Li2Sr2CTe (Pmn21)

The starting structure is that of LiSrSb (Pnma), with Sb replaced by equal parts of C and Te in one ordered arrangement.

Method
The geometry is from PBEsol (GPAW, 500 eV cutoff) under symmetry constraints. Single-point runs followed with the hybrid HSE06@PBE (GPAW). Values from the machine-learned potential MACE-MPA-0 follow a separate relaxation.

Computing times, on virtual CPUs of a shared server
Method | k-points | One run
PBEsol (GPAW) | 6×4×3 | 4.5 min on 2 CPUs
HSE06@PBE (GPAW) | 4×2×2 | 4.4 min on 2 CPUs
MACE-MPA-0 | n/a | under 1 s on 1 CPU
One run is the wall time to compute the 12-atom cell from scratch, at fixed geometry with those k-points, plus any analysis of its bands, orbitals and charges, which differs between methods.

Spin-orbit coupling is left out of the properties listed below, though the crystal holds Te. The formation energy's elemental references include diamond-cubic C.

Structure
data_Li2Sr2CTe
_symmetry_space_group_name_H-M 'Pmn21'
_symmetry_Int_Tables_number 31
_cell_length_a 4.11
_cell_length_b 7.515
_cell_length_c 8.452
_cell_angle_alpha 90
_cell_angle_beta 90
_cell_angle_gamma 90
loop_
_atom_site_label
_atom_site_fract_x
_atom_site_fract_y
_atom_site_fract_z
Li1 0 0.9018 0.0304
Li2 0 0.3123 0.4428
C1 0 0.0183 0.4142
Sr1 0 0.816 0.6845
Sr2 0 0.2202 0.8214
Te1 0 0.5224 0.1068

Stability
At 0 K, MACE-MPA-0 finds no imaginary vibration in a supercell of 24 atoms.

Properties
Property | Method and value
Band gap (eV) | PBEsol gives 0.59, HSE06@PBE gives 1.18
Formation energy (eV/atom) | PBEsol gives −0.303, MACE-MPA-0 gives −0.312
Volume per atom (Å³) | PBEsol gives 21.75, MACE-MPA-0 gives 23.71
Bulk modulus (GPa) | MACE-MPA-0 gives 30
Harmonic-mean electron mass (m_e) | PBEsol gives 0.196
Harmonic-mean hole mass (m_e) | PBEsol gives 0.45

In PBEsol the gap is direct.